Relaxed structures: SnZn4Se5

Hydrostatic pressure was applied to SnZn4Se5. The atoms and the lattice relaxed at each pressure.

SnZn4Se5 (I4/mmm), at 5 GPa, relaxed in r2SCAN (VASP):
{"group": "I4/mmm", "cell": {"a": 3.811, "c": 26.531}, "sites": [["Se", "2b", 0, 0, 0.5], ["Se", "4e", 0, 0, 0.1049], ["Se", "4e", 0, 0, 0.2986], ["Sn", "2a", 0, 0, 0], ["Zn", "4e", 0, 0, 0.2025], ["Zn", "4e", 0, 0, 0.3941]]}

SnZn4Se5 (I4/mmm), at 5 GPa, relaxed in PBEsol (VASP):
{"group": "I4/mmm", "cell": {"a": 3.779, "c": 26.325}, "sites": [["Se", "2b", 0, 0, 0.5], ["Se", "4e", 0, 0, 0.1046], ["Se", "4e", 0, 0, 0.2991], ["Sn", "2a", 0, 0, 0], ["Zn", "4e", 0, 0, 0.2028], ["Zn", "4e", 0, 0, 0.3952]]}

SnZn4Se5 (I4/mmm), at 10 GPa, relaxed in r2SCAN (VASP):
{"group": "I4/mmm", "cell": {"a": 3.748, "c": 26.138}, "sites": [["Se", "2b", 0, 0, 0.5], ["Se", "4e", 0, 0, 0.1046], ["Se", "4e", 0, 0, 0.2989], ["Sn", "2a", 0, 0, 0], ["Zn", "4e", 0, 0, 0.2027], ["Zn", "4e", 0, 0, 0.3948]]}

SnZn4Se5 (I4/mmm), at 10 GPa, relaxed in PBEsol (VASP):
{"group": "I4/mmm", "cell": {"a": 3.719, "c": 25.925}, "sites": [["Se", "2b", 0, 0, 0.5], ["Se", "4e", 0, 0, 0.1045], ["Se", "4e", 0, 0, 0.2993], ["Sn", "2a", 0, 0, 0], ["Zn", "4e", 0, 0, 0.2028], ["Zn", "4e", 0, 0, 0.3958]]}

SnZn4Se5 (I4/mmm), at 15 GPa, relaxed in r2SCAN (VASP):
{"group": "I4/mmm", "cell": {"a": 3.698, "c": 25.8}, "sites": [["Se", "2b", 0, 0, 0.5], ["Se", "4e", 0, 0, 0.1045], ["Se", "4e", 0, 0, 0.2992], ["Sn", "2a", 0, 0, 0], ["Zn", "4e", 0, 0, 0.2027], ["Zn", "4e", 0, 0, 0.3955]]}

SnZn4Se5 (I4/mmm), at 15 GPa, relaxed in PBEsol (VASP):
{"group": "I4/mmm", "cell": {"a": 3.67, "c": 25.603}, "sites": [["Se", "2b", 0, 0, 0.5], ["Se", "4e", 0, 0, 0.1045], ["Se", "4e", 0, 0, 0.2995], ["Sn", "2a", 0, 0, 0], ["Zn", "4e", 0, 0, 0.2029], ["Zn", "4e", 0, 0, 0.3962]]}
